Computed properties of ZrTa2C (P63/mmc)

This crystal was modelled from ZrW2C (P63/mmc; itself made from Ti2AlC by substitution) by replacing W by Ta.

Method
Structure relaxed by r2SCAN in our DFT code. Relaxed separately: the hybrid HSE06 (our DFT code), PBEsol (our DFT code) and the hybrid HSE12s+SOC (our DFT code).

Computing times, on virtual CPUs of a shared AMD EPYC server
Method | k-points | One run
r2SCAN (our DFT code) | 13×13×2 | 42 s on 1 CPU
r2SCAN (GPAW) | 13×13×2 | not given
PBEsol (our DFT code) | 13×13×2 | 23 s on 1 CPU
SCAN+rVV10 (VASP) | 13×13×2 | not given
r2SCAN+SOC (our DFT code) | 13×13×2 | 88 s on 1 CPU
HSE06 (our DFT code) | 11×11×2 | 34 s on 4 CPUs
HSE12s+SOC (our DFT code) | 11×11×2 | 62 s on 16 CPUs
One run is the wall time to compute the 8-atom cell from scratch, at fixed geometry with those k-points, plus any analysis of its bands, orbitals and charges, which differs between methods.

A machine-learned potential finds that this structure, once disturbed, distorts and gains at least 11 meV per atom. The formation energy's elemental references include diamond-cubic C. HSE06 tends to make a metal's bands too wide and its moments too large, so a GGA is often nearer to measurement. HSE12s+SOC tends to make a metal's bands too wide and its moments too large, so a GGA is often nearer to measurement. HSE12s is a refit of the screened hybrid HSE06, with more exact exchange of half the range. The density of states is a broadened average over interpolated bands, and can be 20% or more from the value at the Fermi level itself.

Structure
The crystal is hexagonal (P63/mmc). Its primitive cell in fractional coordinates:
a, b, c = 3.116, 3.116, 15.385 Å; α, β, γ = 90°, 90°, 120°
C 0 0 0
C 0 0 0.5
Zr 0.3333 0.6667 0.75
Zr 0.6667 0.3333 0.25
Ta 0.3333 0.6667 0.0815
Ta 0.6667 0.3333 0.5815
Ta 0.6667 0.3333 0.9185
Ta 0.3333 0.6667 0.4185

Properties
Property | Method and value
Formation energy (eV/atom) | r2SCAN gives −0.401, HSE06 gives −0.430, PBEsol gives −0.364
Volume per atom (Å³) | r2SCAN gives 16.17, HSE06 gives 16.14, PBEsol gives 15.82, HSE12s+SOC gives 16.13
Density of states at E_F (states/eV per atom) | r2SCAN gives 0.90, HSE06 gives 0.71, PBEsol gives 1.02, HSE12s+SOC gives 0.75
Highest phonon at Γ (cm⁻¹) | HSE06 gives 654, PBEsol gives 655

It has no band gap in r2SCAN, and the states at the Fermi level are mainly Ta d and Zr d. It has none in HSE06 or HSE12s+SOC either.

Stability
At 0 K, PBEsol finds it unstable, with imaginary vibration at the zone centre (down to 66i cm⁻¹).